MnFe5Sn2 (Amm2)

MnFe5Sn2 was derived from Mn3Sn (P63/mmc) by replacing 83.3% of the Mn by Fe in an ordered pattern.

How was it computed?
The geometry is from PBEsol (VASP, 500 eV cutoff) under symmetry constraints. Values from the machine-learned potential PET-OMat-S follow a separate relaxation.

Computing times, on virtual CPUs of a shared Intel Xeon server
Method | k-points | One run
PBEsol (VASP) | 8×8×9 | not given
r2SCAN (VASP) | 8×8×9 | not given
OFR2 (VASP) | 8×8×9 | not given
PET-OMat-S | n/a | under 1 s on 1 CPU
PBEsol+DMFT (w2dynamics) | 8×8×8 | 15 min on 16 CPUs
One run is the wall time to compute the 8-atom cell from scratch, at fixed geometry with those k-points, plus any analysis of its bands, orbitals and charges, which differs between methods. DMFT's k-points and times are for primitive cells, which can have fewer atoms, and one run covers its bands and all the iterations of its loop.

The formation energy's elemental references include antiferromagnetic fcc Mn. Bulk MnFe5Sn2 was computed with parallel spins. At its relaxed geometry under PBEsol, one antiparallel start ends about 200 meV per magnetic atom higher, and no other order was tried.

Where are the atoms?
The crystal is orthorhombic (Amm2). Its primitive cell in fractional coordinates:
a, b, c = 5.363, 5.369, 4.244 Å; α, β, γ = 90°, 90°, 120.04°
Fe 0.8492 0.6984 0.25
Fe 0.1516 0.3036 0.75
Fe 0.1516 0.8479 0.75
Fe 0.8492 0.1508 0.25
Fe 0.3028 0.1514 0.25
Mn 0.6949 0.8474 0.75
Sn 0.3323 0.6662 0.25
Sn 0.6685 0.3342 0.75

What is known of its stability?
At 0 K, PET-OMat-S finds no imaginary vibration in a supercell of 64 atoms. Its PBEsol energy of mixing from Mn3Sn and Fe3Sn in the P63/mmc structure is −6 meV/atom.

What does the calculation predict?
Method | Formation energy (eV/atom) | Spin moment per atom (μB) | Volume per atom (Å³) | Bulk modulus (GPa)
PBEsol | 0.019 | 1.61 | 13.23 | n/a
PET-OMat-S | 0.041 | n/a | 14.03 | 107

It has no band gap in PBEsol, and the states at the Fermi level are mainly Fe d. Dynamical mean-field theory (PBEsol+DMFT in w2dynamics; U = 6.6 eV and J = 0.82 eV on Fe d; U = 6 eV and J = 0.76 eV on Mn d) describes the paramagnet at 600 K. Such results depend on U and J. The paramagnet is a metal whose carriers scatter off the localised d electrons of Mn, so no mass enhancement is given. It has unscreened d moments of up to 2.7 μB.

What has been measured?
The measured lattice constant a is 5.4763 Å (Sales et al., 2014; on samples of about this composition whose sites are disordered), while PBEsol gives 5.366 Å for the parent's cell size. The measured lattice constant c is 4.3636 Å (Sales et al., 2014; on samples of about this composition whose sites are disordered), while PBEsol gives 4.244 Å for the parent's cell size.